Crystal record: KCuVO3 (C2/c)

The starting structure is that of KNaTiO3 (C2/c), with Ti replaced by V, and Na replaced by Cu.

VASP relaxed the atoms and the lattice in PBE+U, with PBE PAW potentials (O, K_sv, V_pv, Cu), a 520 eV cutoff, Gaussian smearing of 0.05 eV, U = 3.25 eV on V d and 4×4×4 k-points along the computed cell's own vectors. r2SCAN was run once at that geometry, with no U, from the same starting spins. The spins are collinear and spin–orbit coupling is left out, so no moment has an orbital part. An atom's moment is the part within a sphere round it, so the atoms' moments needn't add up to the cell's. In a test, such moments on V to Ni lay typically 0.2 to 0.4 μB from measured ordered moments. In a test, a search of spin orders like the one below ended with antiparallel spins for three in four known antiferromagnets, and with parallel ones for seven in eight ferromagnets.

Computing times, on virtual CPUs of a shared Intel Xeon server
Method | k-points | Work | Runs | Total CPU time
PBE+U (VASP) | 4×4×4 | 1 cell of 12 atoms, relaxed | 8 | 3.6 h
r2SCAN (VASP) | 4×4×4 | 1 cell of 12 atoms, fixed geometry | 1 | 32 min
A total includes any relaxation, mostly from another method's geometry, and further runs for band edges, spin states, other properties or references, whose cells and meshes can differ.

The atoms moved far, or the cell changed much in shape, as it relaxed. So its bonds may not be those of the starting structure. The PBE+U formation energy is against the pure elements, each relaxed by the same method but with no U on V. It includes the fitted corrections of Wang et al. (2021) that the Materials Project uses: −0.687 eV for each O and −1.700 eV for each V. In a test on known compounds, such values lay typically 0.05 eV per atom from measured enthalpies, and over 0.18 in one case of ten. It doesn't show whether the crystal is stable against other compounds.

The crystal is monoclinic (C2/c). Its 12-atom cell in POSCAR format:
KCuVO3
1.0
3.0354 -6.1359 -0.1448
3.0354 6.1359 -0.1448
-1.0125 0 5.3696
O K V Cu
6 2 2 2
Direct
0.1676 0.227 0.5999
0.227 0.1676 0.0999
0.773 0.8324 0.9001
0.8324 0.773 0.4001
0.8052 0.1948 0.25
0.1948 0.8052 0.75
0.2429 0.7571 0.25
0.7571 0.2429 0.75
0.0549 0.9451 0.75
0.9451 0.0549 0.25
0.5304 0.4696 0.25
0.4696 0.5304 0.75

Spin moments in μB, in the same order of atoms:
PBE+U: −0.02 −0.02 −0.02 −0.02 −0.07 −0.07 0.00 0.00 1.06 1.06 0.00 0.00
r2SCAN: −0.01 −0.01 −0.01 −0.01 −0.08 −0.08 0.00 0.00 1.03 1.03 0.00 0.00

Net spin moment of the 12-atom cell: PBE+U gives 2.00 μB, r2SCAN gives 2.00 μB
Formation energy: PBE+U gives −1.937 eV/atom
Volume: PBE+U gives 16.52 Å³ per atom

In PBE+U the state given has parallel spins, and a gap at the computed k-points. Its spins started with sizes of 3 μB on V and 1 μB on Cu. The crystal was first relaxed from a start with parallel spins, and two other patterns of signs were then tried at that geometry. The first state is the one given. The nearest other had antiparallel spins that cancel, and lay within 1 meV per atom of V of it, above or below. So small a difference leaves the true order open. The relaxation kept the symmetry of the atoms and their starting spins. Any distortions of under 0.02 Å were then averaged out.